Relaxed structures: Au5Sn2Sb2

Films of Au5Sn2Sb2 with (010) faces were cut to different thicknesses. Each has the bulk's composition, and bare surfaces. Indices refer to the conventional cell of the ordered crystal (C2/m). The in-plane lattice was held at the bulk's, and all atoms relaxed.

Au5Sn2Sb2 (C2/m), relaxed in r2SCAN:
{"group": "C2/m", "cell": {"a": 13.357, "b": 4.471, "c": 8.896, "beta": 125.43}, "sites": [["Au", "2a", 0, 0, 0], ["Au", "4i", 0.1357, 0, 0.7352], ["Au", "4i", 0.1358, 0.5, 0.24], ["Sb", "4i", 0.1154, 0, 0.4046], ["Sn", "4i", 0.1286, 0.5, 0.9146]]}

The (010) surface of Au5Sn2Sb2 (C2/m), 4.4 Å film, relaxed in PBEsol:
18
Lattice="10.7325 -0.0009 0 -0.8732 8.8571 0 0 0 15.2204" pbc="T T F"
Sb 6.383 1.961 5.8
Sb 3.476 6.896 5.8
Sn 1.369 1.543 6.619
Sn 8.491 7.314 6.619
Au 4.179 0.894 6.74
Au 4.93 4.428 6.734
Au 5.68 7.963 6.74
Au 8.367 0.936 7.452
Au 1.492 7.92 7.452
Au 7.295 3.491 7.769
Au 2.564 5.365 7.769
Au 0 0 8.486
Au 0.75 3.534 8.481
Au 9.109 5.322 8.481
Sn 3.561 2.886 8.601
Sn 6.298 5.971 8.601
Sb 9.279 2.467 9.421
Sb 0.58 6.39 9.421

The (010) surface of Au5Sn2Sb2 (C2/m), 4.4 Å film, relaxed in r2SCAN:
18
Lattice="10.945 -0.0322 0 -0.9164 8.8482 0 0 0 15.2204" pbc="T T F"
Sb 6.507 1.928 5.826
Sb 3.521 6.888 5.826
Sn 1.444 1.549 6.564
Sn 8.585 7.267 6.564
Au 4.265 0.907 6.759
Au 5.014 4.408 6.838
Au 5.763 7.909 6.759
Au 8.522 0.895 7.449
Au 1.506 7.921 7.449
Au 7.437 3.481 7.772
Au 2.592 5.335 7.772
Au 0 0 8.383
Au 0.749 3.501 8.461
Au 9.28 5.315 8.461
Sn 3.57 2.859 8.656
Sn 6.458 5.957 8.656
Sb 9.452 2.447 9.394
Sb 0.576 6.369 9.394

The (010) surface of Au5Sn2Sb2 (C2/m), 6.7 Å film, relaxed in PBEsol:
27
Lattice="10.7325 -0.0009 0 -0.8732 8.8571 0 0 0 17.4408" pbc="T T F"
Sb 6.326 2.244 6.024
Sb 3.533 6.612 6.024
Au 4.159 0.688 6.562
Au 5.701 8.168 6.562
Sn 1.314 1.468 6.659
Sn 8.545 7.388 6.659
Au 4.93 4.428 6.909
Au 8.533 1.084 7.184
Au 1.326 7.772 7.184
Au 0 0 8.72
Sn 4.008 2.317 8.72
Au 6.661 3.108 8.72
Sb 9.504 3.076 8.72
Au 1.533 3.311 8.72
Au 8.326 5.545 8.72
Au 3.198 5.748 8.72
Sb 0.356 5.781 8.72
Sn 5.851 6.54 8.72
Au 8.533 1.084 10.257
Au 1.326 7.772 10.257
Au 4.93 4.428 10.532
Sn 1.314 1.468 10.782
Sn 8.545 7.388 10.782
Au 4.159 0.688 10.879
Au 5.701 8.168 10.879
Sb 6.326 2.244 11.416
Sb 3.533 6.612 11.416

The (010) surface of Au5Sn2Sb2 (C2/m), 6.7 Å film, relaxed in r2SCAN:
27
Lattice="10.945 -0.0322 0 -0.9164 8.8482 0 0 0 17.4408" pbc="T T F"
Sb 6.391 2.287 5.941
Sb 3.638 6.529 5.941
Sn 1.346 1.256 6.52
Sn 8.683 7.56 6.52
Au 4.272 0.747 6.585
Au 5.757 8.069 6.585
Au 5.014 4.408 6.901
Au 8.524 1.11 7.234
Au 1.505 7.706 7.234
Au 0 0 8.72
Sn 3.78 2.409 8.72
Au 6.531 2.846 8.72
Au 1.168 2.977 8.72
Sb 9.405 3.194 8.72
Sb 0.624 5.622 8.72
Au 8.861 5.839 8.72
Au 3.498 5.97 8.72
Sn 6.249 6.407 8.72
Au 8.524 1.11 10.207
Au 1.505 7.706 10.207
Au 5.014 4.408 10.54
Au 4.272 0.747 10.856
Sn 1.346 1.256 10.921
Sn 8.683 7.56 10.921
Au 5.757 8.069 10.856
Sb 6.391 2.287 11.5
Sb 3.638 6.529 11.5

The (010) surface of Au5Sn2Sb2 (C2/m), 8.9 Å film, relaxed in PBEsol:
36
Lattice="10.7325 -0.0009 0 -0.8732 8.8571 0 0 0 19.6612" pbc="T T F"
Sb 6.336 2.163 5.954
Sb 3.524 6.693 5.954
Au 4.93 4.428 6.543
Sn 1.27 1.136 6.637
Sn 8.589 7.72 6.637
Au 4.16 0.726 6.656
Au 5.7 8.13 6.656
Au 8.267 1.084 7.766
Au 1.592 7.772 7.766
Au 1.237 3.22 8.464
Au 6.676 3.424 8.506
Au 3.183 5.432 8.506
Au 8.622 5.637 8.464
Sn 3.871 2.606 8.591
Sn 5.988 6.25 8.591
Au 0 0 8.935
Sb 9.352 3.044 9.235
Sb 0.507 5.812 9.235
Sb 6.31 1.383 10.426
Sb 3.55 7.473 10.426
Au 4.93 4.428 10.726
Sn 1.058 1.822 11.07
Sn 8.801 7.034 11.07
Au 8.986 1.003 11.155
Au 3.693 1.208 11.197
Au 6.166 7.648 11.197
Au 0.873 7.853 11.155
Au 7.395 3.343 11.896
Au 2.464 5.513 11.896
Sn 3.659 3.292 13.024
Au 0.77 3.702 13.005
Au 9.089 5.154 13.005
Sn 6.2 5.564 13.024
Au 0 0 13.118
Sb 9.326 2.264 13.708
Sb 0.533 6.592 13.708
